Crystal record: AgPt2BiO4 (I4/mmm)

The starting structure is that of PdCoO2 (R-3m), with Co replaced by equal parts of Ag and Bi and Pd replaced by Pt in one ordered arrangement.

How was it computed?
PBEsol: plane-wave DFT (VASP), gave the structure
MACE-MPA-0: machine-learned potential, relaxed for itself

Computing times, on virtual CPUs of a shared server
Method | k-points | One run
PBEsol (VASP) | 10×10×10 | 3.3 min on 2 CPUs
rSCAN (VASP) | 10×10×10 | 2.1 min on 8 CPUs
MACE-MPA-0 | n/a | under 1 s on 1 CPU
One run is the wall time to compute the 8-atom cell from scratch, at fixed geometry with those k-points, plus any analysis of its bands, orbitals and charges, which differs between methods.

A machine-learned potential finds that this structure, once disturbed, distorts and gains at least 37 meV per atom. The density of states is a broadened average over interpolated bands, and can be 20% or more from the value at the Fermi level itself.

Where are the atoms?
data_AgPt2BiO4
_symmetry_space_group_name_H-M 'I4/mmm'
_symmetry_Int_Tables_number 139
_cell_length_a 4.098
_cell_length_b 4.098
_cell_length_c 13.015
_cell_angle_alpha 90
_cell_angle_beta 90
_cell_angle_gamma 90
loop_
_atom_site_label
_atom_site_fract_x
_atom_site_fract_y
_atom_site_fract_z
O1 0 0.5 0.1028
Ag1 0 0 0.5
Pt1 0 0.5 0.25
Bi1 0 0 0

What does the calculation predict?
Property | Method and value
Formation energy (eV/atom) | PBEsol gives −0.371, MACE-MPA-0 gives −0.525
Volume per atom (Å³) | PBEsol gives 13.66, MACE-MPA-0 gives 13.89
Bulk modulus (GPa) | MACE-MPA-0 gives 154
Density of states at E_F (states/eV per atom) | PBEsol gives 0.99

It has no band gap in PBEsol, and the states at the Fermi level are mainly Pt d and O p.

What is known of its stability?
At 0 K, MACE-MPA-0 finds no imaginary vibration in a supercell of 32 atoms.